Relaxed structures: BaZrF6

Biaxial strain was applied to BaZrF6 in the (110) plane. Positive strain is tensile. Indices refer to the conventional cell of the ordered crystal (Fm-3m). The atoms and the rest of the lattice relaxed, so that the only stress is the imposed one.

BaZrF6 (Fm-3m), relaxed in PBEsol (VASP):
{"group": "Fm-3m", "cell": {"a": 9.16}, "sites": [["Ba", "4a", 0, 0, 0], ["F", "24e", 0, 0, 0.2801], ["Zr", "4b", 0, 0, 0.5]]}

BaZrF6 (Fm-3m), relaxed in r2SCAN (VASP):
{"group": "Fm-3m", "cell": {"a": 9.219}, "sites": [["Ba", "4a", 0, 0, 0], ["F", "24e", 0, 0, 0.281], ["Zr", "4b", 0, 0, 0.5]]}

BaZrF6 (Fm-3m), -0.75% biaxial strain in the (110) plane, relaxed in HSE06 (VASP):
{"group": "Immm", "cell": {"a": 6.467, "b": 6.565, "c": 9.145}, "sites": [["Ba", "2a", 0, 0, 0], ["F", "4i", 0, 0, 0.2803], ["F", "8n", 0.2196, 0.2174, 0.5], ["Zr", "2c", 0, 0, 0.5]]}

BaZrF6 (Fm-3m), -0.75% biaxial strain in the (110) plane, relaxed in PBEsol (VASP):
{"group": "Immm", "cell": {"a": 6.429, "b": 6.527, "c": 9.091}, "sites": [["Ba", "2a", 0, 0, 0], ["F", "4i", 0, 0, 0.279], ["F", "8n", 0.221, 0.2186, 0.5], ["Zr", "2c", 0, 0, 0.5]]}

BaZrF6 (Fm-3m), -0.75% biaxial strain in the (110) plane, relaxed in r2SCAN (VASP):
{"group": "Immm", "cell": {"a": 6.47, "b": 6.569, "c": 9.151}, "sites": [["Ba", "2a", 0, 0, 0], ["F", "4i", 0, 0, 0.2799], ["F", "8n", 0.2201, 0.2177, 0.5], ["Zr", "2c", 0, 0, 0.5]]}

BaZrF6 (Fm-3m), -1.5% biaxial strain in the (110) plane, relaxed in HSE06 (VASP):
{"group": "Immm", "cell": {"a": 6.418, "b": 6.614, "c": 9.076}, "sites": [["Ba", "2a", 0, 0, 0], ["F", "4i", 0, 0, 0.2792], ["F", "8n", 0.2208, 0.2162, 0.5], ["Zr", "2c", 0, 0, 0.5]]}

BaZrF6 (Fm-3m), -1.5% biaxial strain in the (110) plane, relaxed in PBEsol (VASP):
{"group": "Immm", "cell": {"a": 6.38, "b": 6.575, "c": 9.023}, "sites": [["Ba", "2a", 0, 0, 0], ["F", "4i", 0, 0, 0.2779], ["F", "8n", 0.2222, 0.2174, 0.5], ["Zr", "2c", 0, 0, 0.5]]}

BaZrF6 (Fm-3m), -1.5% biaxial strain in the (110) plane, relaxed in r2SCAN (VASP):
{"group": "Immm", "cell": {"a": 6.422, "b": 6.618, "c": 9.081}, "sites": [["Ba", "2a", 0, 0, 0], ["F", "4i", 0, 0, 0.2788], ["F", "8n", 0.2213, 0.2165, 0.5], ["Zr", "2c", 0, 0, 0.5]]}

BaZrF6 (Fm-3m), -2.25% biaxial strain in the (110) plane, relaxed in HSE06 (VASP):
{"group": "Immm", "cell": {"a": 6.369, "b": 6.661, "c": 9.007}, "sites": [["Ba", "2a", 0, 0, 0], ["F", "4i", 0, 0, 0.2781], ["F", "8n", 0.2219, 0.2151, 0.5], ["Zr", "2c", 0, 0, 0.5]]}

BaZrF6 (Fm-3m), -2.25% biaxial strain in the (110) plane, relaxed in PBEsol (VASP):
{"group": "Immm", "cell": {"a": 6.331, "b": 6.624, "c": 8.954}, "sites": [["Ba", "2a", 0, 0, 0], ["F", "4i", 0, 0, 0.2769], ["F", "8n", 0.2234, 0.2162, 0.5], ["Zr", "2c", 0, 0, 0.5]]}

BaZrF6 (Fm-3m), -2.25% biaxial strain in the (110) plane, relaxed in r2SCAN (VASP):
{"group": "Immm", "cell": {"a": 6.373, "b": 6.667, "c": 9.012}, "sites": [["Ba", "2a", 0, 0, 0], ["F", "4i", 0, 0, 0.2778], ["F", "8n", 0.2226, 0.2153, 0.5], ["Zr", "2c", 0, 0, 0.5]]}

BaZrF6 (Fm-3m), -2.25% biaxial strain in the (110) plane, other dimensions held, relaxed in HSE06 (VASP):
{"group": "Immm", "cell": {"a": 6.369, "b": 6.515, "c": 9.007}, "sites": [["Ba", "2a", 0, 0, 0], ["F", "4i", 0, 0, 0.2783], ["F", "8n", 0.2219, 0.2182, 0.5], ["Zr", "2c", 0, 0, 0.5]]}

BaZrF6 (Fm-3m), -2.25% biaxial strain in the (110) plane, other dimensions held, relaxed in PBEsol (VASP):
{"group": "Immm", "cell": {"a": 6.331, "b": 6.477, "c": 8.954}, "sites": [["Ba", "2a", 0, 0, 0], ["F", "4i", 0, 0, 0.2771], ["F", "8n", 0.2232, 0.2194, 0.5], ["Zr", "2c", 0, 0, 0.5]]}

BaZrF6 (Fm-3m), -2.25% biaxial strain in the (110) plane, other dimensions held, relaxed in r2SCAN (VASP):
{"group": "Immm", "cell": {"a": 6.373, "b": 6.519, "c": 9.012}, "sites": [["Ba", "2a", 0, 0, 0], ["F", "4i", 0, 0, 0.278], ["F", "8n", 0.2224, 0.2184, 0.5], ["Zr", "2c", 0, 0, 0.5]]}
